Relaxed structures: Zr4TeSSe6

Superlattices of Zr4TeSSe6 and Ti4TeSSe6 were built with (001) interfaces. Each has n planes of Zr and then n of Ti, and n was varied. Indices refer to the conventional cell of the ordered crystal (Pm). Each stands free: its atoms and lattice relaxed, so the two kinds of layer share one in-plane lattice. The two pure crystals are given unstrained, in the same structure.

Zr2Ti2TeSSe6 (Pm), 1 + 1 superlattice, relaxed in rev-vdW-DF2 (Quantum ESPRESSO):
{"group": "Pm", "cell": {"a": 6.339, "b": 3.64, "c": 12.576, "beta": 90.08}, "sites": [["S", "1b", 0.0842, 0.5, 0.1051], ["Se", "1a", 0.25, 0, 0.3547], ["Se", "1a", 0.2536, 0, 0.8803], ["Se", "1a", 0.5857, 0, 0.1191], ["Se", "1b", 0.4171, 0.5, 0.6181], ["Se", "1b", 0.7489, 0.5, 0.8829], ["Se", "1b", 0.7522, 0.5, 0.3573], ["Te", "1a", 0.9165, 0, 0.6419], ["Ti", "1a", 0.9178, 0, 0.004], ["Ti", "1b", 0.407, 0.5, 0.0026], ["Zr", "1a", 0.5796, 0, 0.4866], ["Zr", "1b", 0.0873, 0.5, 0.4838]]}

Zr2Ti2TeSSe6 (Pm), 2 + 2 superlattice, relaxed in r2SCAN+D3(BJ) (VASP):
{"group": "Pm", "cell": {"a": 6.373, "b": 3.677, "c": 25.077, "beta": 90.0}, "sites": [["S", "1b", 0.0841, 0.5, 0.5555], ["S", "1b", 0.0844, 0.5, 0.055], ["Se", "1a", 0.2472, 0, 0.1801], ["Se", "1a", 0.2482, 0, 0.6821], ["Se", "1a", 0.2508, 0, 0.4332], ["Se", "1a", 0.2535, 0, 0.9444], ["Se", "1a", 0.5835, 0, 0.5626], ["Se", "1a", 0.5854, 0, 0.0618], ["Se", "1b", 0.4164, 0.5, 0.298], ["Se", "1b", 0.4166, 0.5, 0.8113], ["Se", "1b", 0.7494, 0.5, 0.9458], ["Se", "1b", 0.7495, 0.5, 0.4343], ["Se", "1b", 0.7511, 0.5, 0.6831], ["Se", "1b", 0.7515, 0.5, 0.1822], ["Te", "1a", 0.915, 0, 0.8232], ["Te", "1a", 0.9151, 0, 0.3088], ["Ti", "1a", 0.575, 0, 0.2386], ["Ti", "1a", 0.9228, 0, 0.005], ["Ti", "1b", 0.0892, 0.5, 0.2371], ["Ti", "1b", 0.4127, 0.5, 0.0044], ["Zr", "1a", 0.579, 0, 0.7468], ["Zr", "1a", 0.9192, 0, 0.4994], ["Zr", "1b", 0.086, 0.5, 0.7457], ["Zr", "1b", 0.4144, 0.5, 0.4981]]}

Zr2Ti2TeSSe6 (Pm), 2 + 2 superlattice, relaxed in rev-vdW-DF2 (Quantum ESPRESSO):
{"group": "Pm", "cell": {"a": 6.344, "b": 3.652, "c": 25.17, "beta": 90.1}, "sites": [["S", "1b", 0.0846, 0.5, 0.5561], ["S", "1b", 0.0847, 0.5, 0.0554], ["Se", "1a", 0.2476, 0, 0.1794], ["Se", "1a", 0.2491, 0, 0.6811], ["Se", "1a", 0.2499, 0, 0.4324], ["Se", "1a", 0.2547, 0, 0.9434], ["Se", "1a", 0.5842, 0, 0.5633], ["Se", "1a", 0.5867, 0, 0.0624], ["Se", "1b", 0.4168, 0.5, 0.2991], ["Se", "1b", 0.4172, 0.5, 0.8124], ["Se", "1b", 0.7488, 0.5, 0.4334], ["Se", "1b", 0.7497, 0.5, 0.9447], ["Se", "1b", 0.7512, 0.5, 0.1817], ["Se", "1b", 0.7516, 0.5, 0.6824], ["Te", "1a", 0.9161, 0, 0.3097], ["Te", "1a", 0.9163, 0, 0.8242], ["Ti", "1a", 0.5751, 0, 0.2389], ["Ti", "1a", 0.9193, 0, 0.0049], ["Ti", "1b", 0.0893, 0.5, 0.237], ["Ti", "1b", 0.4078, 0.5, 0.0046], ["Zr", "1a", 0.5792, 0, 0.7468], ["Zr", "1a", 0.9189, 0, 0.4995], ["Zr", "1b", 0.087, 0.5, 0.7455], ["Zr", "1b", 0.4141, 0.5, 0.4981]]}

Ti4TeSSe6 (Pm), relaxed in r2SCAN+D3(BJ) (VASP):
{"group": "Pm", "cell": {"a": 6.146, "b": 3.533, "c": 12.489, "beta": 90.07}, "sites": [["S", "1b", 0.9167, 0.5, 0.8898], ["Se", "1a", 0.4151, 0, 0.8759], ["Se", "1a", 0.7486, 0, 0.1208], ["Se", "1a", 0.7516, 0, 0.6379], ["Se", "1b", 0.2479, 0.5, 0.6338], ["Se", "1b", 0.2528, 0.5, 0.1184], ["Se", "1b", 0.5828, 0.5, 0.3919], ["Te", "1a", 0.0843, 0, 0.3698], ["Ti", "1a", 0.079, 0, 0.9955], ["Ti", "1a", 0.4229, 0, 0.5157], ["Ti", "1b", 0.5881, 0.5, 0.996], ["Ti", "1b", 0.9102, 0.5, 0.5182]]}

Ti4TeSSe6 (Pm), relaxed in rev-vdW-DF2 (Quantum ESPRESSO):
{"group": "Pm", "cell": {"a": 6.114, "b": 3.516, "c": 12.572, "beta": 90.14}, "sites": [["S", "1b", 0.9163, 0.5, 0.8889], ["Se", "1a", 0.4147, 0, 0.8746], ["Se", "1a", 0.7489, 0, 0.1222], ["Se", "1a", 0.7519, 0, 0.6391], ["Se", "1b", 0.2483, 0.5, 0.635], ["Se", "1b", 0.253, 0.5, 0.1198], ["Se", "1b", 0.5824, 0.5, 0.3907], ["Te", "1a", 0.0839, 0, 0.3686], ["Ti", "1a", 0.0787, 0, 0.9951], ["Ti", "1a", 0.4235, 0, 0.5157], ["Ti", "1b", 0.5881, 0.5, 0.9958], ["Ti", "1b", 0.9104, 0.5, 0.5183]]}
